Crystal record: InB2P3 (P3m1)

This crystal was built from GaB2P3 (P3m1; itself made from BP by substitution) by replacing Ga by In.

Structure relaxed by PBE in the program VASP. Relaxed separately: the machine-learned potential PET-MAD-S 1.6.

Computing times, on virtual CPUs of a shared server
Method | k-points | One run
PBE (VASP) | 13×13×5 | 2.4 min on 1 CPU
r2SCAN (VASP) | 13×13×5 | 7.1 min on 1 CPU
PET-MAD-S 1.6 | n/a | under 1 s on 1 CPU
One run is the wall time to compute the 6-atom cell from scratch, at fixed geometry with those k-points, plus any analysis of its bands, orbitals and charges, which differs between methods.

An atom moved by 1.1 Å as the cell relaxed, so its bonds may not be those that it was built with. The cell's proportions changed by 43% as it relaxed. A machine-learned potential finds that this structure, once disturbed, distorts and gains at least 160 meV per atom. The density of states is a broadened average over interpolated bands, and can be 20% or more from the value at the Fermi level itself. The formation energy's elemental references include orthorhombic P.

data_InB2P3
_symmetry_space_group_name_H-M 'P3m1'
_symmetry_Int_Tables_number 156
_cell_length_a 3.156
_cell_length_b 3.156
_cell_length_c 11.282
_cell_angle_alpha 90
_cell_angle_beta 90
_cell_angle_gamma 120
loop_
_atom_site_label
_atom_site_fract_x
_atom_site_fract_y
_atom_site_fract_z
B1 0.6667 0.3333 0.3815
B2 0.3333 0.6667 0.6172
P1 0 0 0.3237
P2 0.6667 0.3333 0.5562
P3 0.3333 0.6667 0.7875
In1 0 0 0.0838

Property | Method and value
Formation energy (eV/atom) | PBE gives −0.063, PET-MAD-S 1.6 gives −0.089
Volume per atom (Å³) | PBE gives 16.22, PET-MAD-S 1.6 gives 16.08
Density of states at E_F (states/eV per atom) | PBE gives 0.23

It has no band gap in PBE.

At 0 K, PET-MAD-S 1.6 finds it unstable against strain.